Relaxed structures: CsH2N

One point defect at a time was put into CsH2N: N vacancy; Cs vacancy; H interstitial. The perfect cell has 52 atoms. Its lattice was held, and the atoms relaxed.

CsH2N (P1), relaxed in r2SCAN:
52
Lattice="-8.4075 -3.575 4.6028 -3.3653 5.2889 8.7694 -5.9047 3.5702 -8.1628" pbc="T T T"
Cs -8.359 4.042 -3.7
H -2.857 1.693 -2.014
H -7.066 1.824 -1.807
H -11.274 1.954 -1.6
H -9.596 6.188 -1.607
H -5.533 2.181 -1.544
N -2.076 1.447 -1.398
H -9.742 2.311 -1.337
H -8.064 6.545 -1.344
N -6.284 1.578 -1.19
H -13.95 2.442 -1.13
N -10.492 1.709 -0.983
N -8.815 5.942 -0.991
N -14.701 1.839 -0.776
Cs -4.141 0.074 0.282
Cs -8.349 0.205 0.489
Cs -6.672 4.439 0.482
Cs -12.558 0.336 0.696
Cs -10.88 4.569 0.689
Cs -9.203 8.803 0.681
H -7.056 -2.013 2.381
H -5.379 2.221 2.374
H -5.524 -1.656 2.645
H -9.587 2.351 2.581
H -3.846 2.578 2.638
H -7.909 6.585 2.574
H -13.795 2.482 2.788
H -8.055 2.708 2.845
H -12.118 6.716 2.781
H -9.732 -1.525 2.852
N -6.275 -2.258 2.998
N -4.597 1.975 2.991
H -10.585 7.073 3.044
H -12.263 2.839 3.052
N -8.805 2.106 3.198
N -7.128 6.339 3.191
N -13.014 2.236 3.405
N -11.336 6.47 3.398
Cs -6.662 0.602 4.67
Cs -4.985 4.836 4.663
Cs -10.871 0.733 4.877
Cs -9.193 4.966 4.87
Cs -13.402 5.097 5.077
H -9.578 -1.485 6.77
H -7.9 2.748 6.762
H -12.108 2.879 6.97
H -6.368 3.105 7.026
H -10.576 3.236 7.233
N -7.118 2.503 7.379
H -14.784 3.367 7.44
N -11.327 2.633 7.586
Cs -9.184 1.13 9.058

A neutral Cs vacancy in CsH2N (P1), 52-atom cell, spin-polarized, relaxed in r2SCAN:
51
Lattice="-8.4075 -3.575 4.6028 -3.3653 5.2889 8.7694 -5.9047 3.5702 -8.1628" pbc="T T T"
Cs -8.225 3.858 -3.684
H -6.266 1.159 -2.092
H -11.394 1.802 -1.819
H -9.514 6.116 -1.758
H -2.83 1.971 -1.722
H -9.866 2.214 -1.602
H -5.561 2.475 -1.536
N -6.331 1.835 -1.324
H -8.026 6.469 -1.307
N -10.623 1.691 -1.152
H -13.883 2.472 -1.105
N -8.844 5.931 -1.004
N -14.63 1.9 -0.697
Cs -8.363 0.367 0.388
Cs -4.09 0.175 0.469
Cs -6.81 4.224 0.547
Cs -12.516 0.18 0.624
Cs -10.829 4.356 0.578
Cs -9.275 8.73 0.819
H -11.989 6.629 1.96
H -7.058 6.95 2.103
H -7.055 -2.007 2.471
H -9.73 2.177 2.46
H -5.068 2.695 2.615
H -5.483 -1.802 2.708
H -13.897 2.18 2.76
N -8.77 2.184 2.817
H -12.376 2.63 2.915
N -11.801 6.847 2.941
H -9.666 -1.361 3.044
N -7.016 6.463 3.002
H -10.815 6.579 3.049
N -6.302 -2.265 3.118
N -4.354 2.145 3.103
H -3.539 2.766 3.06
H -7.945 6.03 3.056
N -10.416 -1.984 3.362
N -13.104 2.096 3.403
H -8.777 3.012 3.422
Cs -6.638 0.739 4.549
Cs -5.067 5.012 4.833
Cs -13.308 5.013 5.023
Cs -10.924 0.816 5.051
H -9.524 -1.455 6.86
H -7.722 3.04 6.899
H -12.143 2.963 7.242
H -6.155 3.071 7.182
H -10.572 3.251 7.242
N -6.995 2.53 7.412
N -11.282 2.689 7.727
Cs -9.105 1.164 9.151

A neutral Cs vacancy in CsH2N (P1), 52-atom cell, spin-polarized, relaxed in PBEsol:
51
Lattice="-8.3389 -3.5842 4.5241 -3.2781 5.1918 8.6426 -5.8799 3.5264 -8.1071" pbc="T T T"
Cs -8.164 3.772 -3.733
H -6.166 1.178 -2.093
H -11.296 1.741 -1.849
H -9.45 5.965 -1.832
H -2.815 1.921 -1.737
H -9.758 2.17 -1.624
H -5.486 2.522 -1.52
H -7.958 6.359 -1.37
N -6.222 1.83 -1.292
N -10.514 1.619 -1.181
H -13.749 2.353 -1.141
N -8.781 5.815 -1.056
N -14.513 1.774 -0.748
Cs -8.255 0.365 0.309
Cs -4.025 0.193 0.448
Cs -12.4 0.129 0.548
Cs -6.764 4.198 0.502
Cs -10.729 4.279 0.496
Cs -9.148 8.603 0.693
H -12.008 6.456 1.848
H -6.975 6.86 2.117
H -6.99 -2.012 2.396
H -9.637 2.127 2.381
H -5 2.617 2.53
H -5.402 -1.833 2.665
H -13.783 2.057 2.655
N -8.681 2.068 2.775
H -12.254 2.527 2.836
N -11.768 6.669 2.833
H -10.751 6.476 2.872
H -9.57 -1.386 2.955
H -3.471 2.723 3.021
H -7.914 5.912 3.025
N -6.96 6.312 2.993
N -6.248 -2.275 3.068
N -4.292 2.095 3.075
N -10.32 -2.018 3.288
N -12.991 1.982 3.318
H -8.622 2.943 3.325
Cs -6.561 0.705 4.449
Cs -4.967 4.945 4.723
Cs -10.823 0.749 4.914
Cs -13.202 4.885 4.857
H -9.427 -1.527 6.736
H -7.642 2.934 6.814
H -11.981 2.865 7.075
H -6.056 2.994 7.091
H -10.394 3.141 7.118
N -6.896 2.437 7.333
N -11.127 2.58 7.587
Cs -8.989 1.083 8.988

A neutral H interstitial in CsH2N (P1), 52-atom cell, relaxed in r2SCAN:
53
Lattice="-8.4075 -3.575 4.6028 -3.3653 5.2889 8.7694 -5.9047 3.5702 -8.1628" pbc="T T T"
Cs -8.041 4.038 -3.591
Cs -14.168 0.031 -3.495
H -2.907 1.546 -1.996
H -9.465 6.243 -1.676
H -6.798 2.135 -1.505
N -2.058 1.372 -1.448
H -5.221 2.329 -1.337
H -7.949 6.589 -1.315
H -10.999 2.195 -1.242
N -5.984 1.704 -1.055
H -13.77 2.511 -1.091
H -9.438 2.492 -1.12
N -8.74 6.027 -0.983
N -10.151 1.83 -0.797
N -14.474 1.856 -0.731
Cs -8.01 -0.001 0.352
Cs -3.969 0.015 0.382
Cs -6.673 4.566 0.576
Cs -12.375 0.317 0.73
Cs -10.881 4.829 0.712
H -9.976 1.975 1.237
N -9.967 1.782 2.255
H -7.006 -2.045 2.403
H -5.458 -1.671 2.525
H -4.947 2.367 2.512
H -10.867 2.108 2.63
H -7.868 6.7 2.628
H -9.228 2.336 2.686
H -9.823 -1.497 2.778
H -13.673 2.412 2.801
N -6.199 -2.178 3.021
H -3.457 2.672 3.009
H -12.166 6.776 3.011
N -4.187 1.954 3.069
H -10.599 7.069 3.075
N -7.088 6.411 3.23
H -12.42 3.273 3.26
N -12.884 2.381 3.456
N -11.319 6.48 3.509
Cs -4.943 4.861 4.666
Cs -6.238 0.554 4.76
Cs -11.085 0.394 4.988
Cs -9.115 5.183 5.053
Cs -13.386 5.204 5.253
H -7.981 2.565 6.64
H -12.06 2.71 6.822
H -9.406 -1.435 6.908
H -6.515 3.152 6.869
H -10.484 2.888 6.964
N -7.197 2.519 7.304
H -14.708 3.361 7.435
N -11.3 2.557 7.494
Cs -9.134 1.104 9.085
